Relaxed structures: Bi2Sb2Se3Te3

Sheets with different numbers of (100) layers were taken from layered Bi2Sb2Se3Te3, stacked as in the bulk. Each sheet stands free in vacuum, and its atoms and in-plane lattice relaxed.

A sheet of Bi2Sb2Se3Te3 (C2/m), 1 layer, relaxed in PBE+D3(BJ):
10
Lattice="7.2574 0 0 0 4.1867 0 0 0 20.2127" pbc="T T F"
Se 4.738 0 6.548
Te 1.304 2.093 6.468
Bi 5.957 2.093 8.093
Sb 2.51 0 8.208
Te 0 0 10.106
Se 3.629 2.093 10.106
Sb 4.748 0 12.005
Bi 1.301 2.093 12.12
Se 2.52 0 13.665
Te 5.953 2.093 13.745

A sheet of Bi2Sb2Se3Te3 (C2/m), 2 layers, relaxed in PBE+D3(BJ):
20
Lattice="7.2773 0 0 0 4.2006 0 0 0 29.9078" pbc="T T F"
Te 1.312 2.1 6.45
Se 4.757 0 6.54
Bi 5.979 2.1 8.075
Sb 2.517 0 8.182
Te 0.009 0 10.091
Se 3.641 2.1 10.069
Sb 4.756 0 11.951
Bi 1.315 2.1 12.093
Se 2.54 0 13.634
Te 5.963 2.1 13.698
Te 0.122 0 16.21
Se 3.545 2.1 16.274
Bi 4.77 0 17.815
Sb 1.329 2.1 17.957
Se 2.444 0 19.839
Te 6.076 2.1 19.817
Sb 3.568 2.1 21.726
Bi 0.106 0 21.833
Se 1.327 2.1 23.368
Te 4.773 0 23.458
